Computed properties of K4Cl2IBr (P2/m)

K4Cl2IBr was built from K2ClBr (R-3m; itself made from KCl by substitution) by making a 1 + 1 superlattice of Br and I (11-20) planes ({110} on the underlying cubic axes).

The geometry is from LDA (VASP, 450 eV cutoff) under symmetry constraints. Single-point runs followed with the hybrid PBE0@PBE (GPAW) and r2SCAN (Quantum ESPRESSO). Values from the machine-learned potential MACE-MPA-0 follow a separate relaxation.

Computing times, on virtual CPUs of a shared server
Method | k-points | One run
LDA (VASP) | 6×4×4 | not given
r2SCAN (Quantum ESPRESSO) | 6×4×4 | 7.4 min on 8 CPUs
PBE0@PBE (GPAW) | 3×2×2 | not given
MACE-MPA-0 | n/a | under 1 s on 1 CPU
One run is the wall time to compute the 8-atom cell from scratch, at fixed geometry with those k-points, plus any analysis of its bands, orbitals and charges, which differs between methods.

Spin-orbit coupling is left out of the properties listed below, though the crystal holds I. The formation energy's elemental references include the Br2 molecule and the I2 molecule.

Property | Method and value
Band gap (eV) | LDA gives 3.84, PBE0@PBE gives 6.01, r2SCAN gives 4.81
Formation energy (eV/atom) | LDA gives −1.982, MACE-MPA-0 gives −1.894
Volume per atom (Å³) | LDA gives 31.98, MACE-MPA-0 gives 37.01
Bulk modulus (GPa) | MACE-MPA-0 gives 16
Harmonic-mean electron mass (m_e) | LDA gives 0.367, r2SCAN gives 0.392

In LDA the gap is direct in this ordered cell; the valence edge is mainly I p; the conduction edge is mainly K s and Cl s.

At 0 K, MACE-MPA-0 finds no imaginary vibration in a supercell of 64 atoms.

The crystal is monoclinic (P2/m). Its primitive cell in fractional coordinates:
a, b, c = 4.48, 7.76, 7.8 Å; α, β, γ = 109.37°, 90°, 90°
Cl 0 0.5 0.5
Cl 0.5 0 0.5
K 0 0.7482 0.2685
K 0.5 0.2664 0.2753
K 0 0.2518 0.7315
K 0.5 0.7336 0.7247
I 0 0 0
Br 0.5 0.5 0